Relaxed structures: Ti3NiSi4

Biaxial strain was applied to Ti3NiSi4 in the (100) plane. Positive strain is tensile. Indices refer to the conventional cell of the ordered crystal (Pm). The atoms and the rest of the lattice relaxed, so that the only stress is the imposed one.

Ti3NiSi4 (Pm), -1.5% biaxial strain in the (100) plane, relaxed in PBEsol (VASP):
{"group": "Pm", "cell": {"a": 4.987, "b": 3.815, "c": 5.81, "beta": 103.0}, "sites": [["Ni", "1a", 0.9657, 0, 0.0969], ["Si", "1a", 0.0718, 0, 0.5296], ["Si", "1a", 0.442, 0, 0.0973], ["Si", "1b", 0.725, 0.5, 0.9972], ["Si", "1b", 0.7677, 0.5, 0.444], ["Ti", "1a", 0.5986, 0, 0.684], ["Ti", "1b", 0.1749, 0.5, 0.8281], ["Ti", "1b", 0.2544, 0.5, 0.3229]]}

Ti3NiSi4 (Pm), -3% biaxial strain in the (100) plane, relaxed in PBEsol (VASP):
{"group": "Pm", "cell": {"a": 5.038, "b": 3.757, "c": 5.722, "beta": 102.77}, "sites": [["Ni", "1a", 0.9653, 0, 0.0967], ["Si", "1a", 0.0695, 0, 0.5316], ["Si", "1a", 0.4432, 0, 0.1009], ["Si", "1b", 0.7241, 0.5, 0.9923], ["Si", "1b", 0.7693, 0.5, 0.4409], ["Ti", "1a", 0.5939, 0, 0.6793], ["Ti", "1b", 0.1764, 0.5, 0.8313], ["Ti", "1b", 0.2583, 0.5, 0.3269]]}

Ti3NiSi4 (Pm), -4.5% biaxial strain in the (100) plane, relaxed in PBEsol (VASP):
{"group": "Pm", "cell": {"a": 5.097, "b": 3.699, "c": 5.633, "beta": 102.22}, "sites": [["Ni", "1a", 0.9626, 0, 0.099], ["Si", "1a", 0.0686, 0, 0.5343], ["Si", "1a", 0.4428, 0, 0.1024], ["Si", "1b", 0.721, 0.5, 0.9865], ["Si", "1b", 0.7731, 0.5, 0.4363], ["Ti", "1a", 0.5904, 0, 0.6748], ["Ti", "1b", 0.1765, 0.5, 0.8351], ["Ti", "1b", 0.265, 0.5, 0.3316]]}

Ti3NiSi4 (Pm), -4.5% biaxial strain in the (100) plane, other dimensions held, relaxed in PBEsol (VASP):
{"group": "Pm", "cell": {"a": 4.93, "b": 3.699, "c": 5.633, "beta": 102.55}, "sites": [["Ni", "1a", 0.9642, 0, 0.0974], ["Si", "1a", 0.0689, 0, 0.5339], ["Si", "1a", 0.4497, 0, 0.1059], ["Si", "1b", 0.7204, 0.5, 0.9879], ["Si", "1b", 0.7694, 0.5, 0.4385], ["Ti", "1a", 0.5929, 0, 0.6767], ["Ti", "1b", 0.1762, 0.5, 0.832], ["Ti", "1b", 0.2582, 0.5, 0.3277]]}
